Trigonal CsAg3Se2 from first principles

The starting structure is a calculated one from the Open Quantum Materials Database.

The geometry is from r2SCAN (our DFT code, 500 eV cutoff) under symmetry constraints. Single-point runs followed with the hybrid HSE06 (VASP).

Computing times, on virtual CPUs of a shared AMD EPYC server
Method | k-points | One run
r2SCAN (our DFT code) | 5×5×4 | 36 s on 1 CPU
r2SCAN+D3(BJ) (GPAW) | 5×5×4 | not given
MGGAC (VASP) | 5×5×4 | not given
r2SCAN50 (VASP) | 3×3×2 | not given
HSE06 (VASP) | 3×3×2 | not given
HSE06+BSE (VASP) | 6×6×5 | not given
One run is the wall time to compute the 6-atom cell from scratch, at fixed geometry with those k-points, plus any analysis of its bands, orbitals and charges, which differs between methods. The time of a method with +BSE in its name includes its semilocal bands and screening, but not the run whose gap it borrows.

For the thermal conductivity, force constants were fitted to randomly displaced supercells, with k-meshes of their own, for the phonons' Boltzmann equation with three-phonon, four-phonon and isotope scattering. The crystal is perfect, ordered and at its 0 K volume, and conduction and scattering by electrons are left out. With r2SCAN or PBEsol, half of about 90 measured crystals came within a fifth and nine in ten within a factor of 2, not counting the softest and most anharmonic, for which no value is given. Heat that tunnels between modes is added, by Wigner's formula. Where vibrations are sensitive to thermal motion, as here, PBEsol has typically come out a sixth too low.

Property | r2SCAN | HSE06
Band gap (eV) | 2.23 | 2.83
Formation energy (eV/atom) | −0.531 | n/a
Volume per atom (Å³) | 33.90 | n/a
Mean lattice thermal conductivity at 300 K (W/(m K)) | 0.627 | n/a

In r2SCAN the gap is indirect; the valence edge is mainly Se p and Ag d. r2SCAN50 typically makes a semiconductor's gap 2.2 eV too wide. The hybrid r2SCAN50 in the program VASP disagrees on the band gap, giving 5.15 eV. PBEsol in our DFT code disagrees on the formation energy, giving −0.397 eV/atom. Local-orbital LDA in the program SIESTA has no result, as it relaxes the parent to another structure. Excitons were added by the Bethe-Salpeter equation (HSE06+BSE, in VASP), on r2SCAN bands moved rigidly to the gap of HSE06. In tests, such excitons' binding energies lay 10 to 90% above those of published calculations. The ions are held still. In a polar crystal their screening weakens the real binding, at times severalfold if it is well under 1 eV. The equation's k-mesh and limited bands can put its refractive index 5% off, or 10% near the absorption edge. HSE06's gap is often 1 to 3 eV too narrow in a wide-gap crystal, and about 1 eV in a thin film, which puts the excitons too low by as much, and an index up to 15% too high. In HSE06+BSE, the lowest direct exciton's binding energy is 0.45 eV, the lowest bright exciton's energy is 2.64 eV and the mean refractive index at 589 nm is 2.67. The binding energy counts from the smallest direct gap, and that exciton is bright.

A sample of this composition has been made, with a cell that fits C2/m (Schils et al., 1978).

At 0 K, r2SCAN finds no imaginary vibration at the zone centre.

data_CsAg3Se2
_symmetry_space_group_name_H-M 'P-3m1'
_symmetry_Int_Tables_number 164
_cell_length_a 5.928
_cell_length_b 5.928
_cell_length_c 6.683
_cell_angle_alpha 90
_cell_angle_beta 90
_cell_angle_gamma 120
loop_
_atom_site_label
_atom_site_fract_x
_atom_site_fract_y
_atom_site_fract_z
Se1 0.3333 0.6667 0.2261
Ag1 0 0.5 0.5
Cs1 0 0 0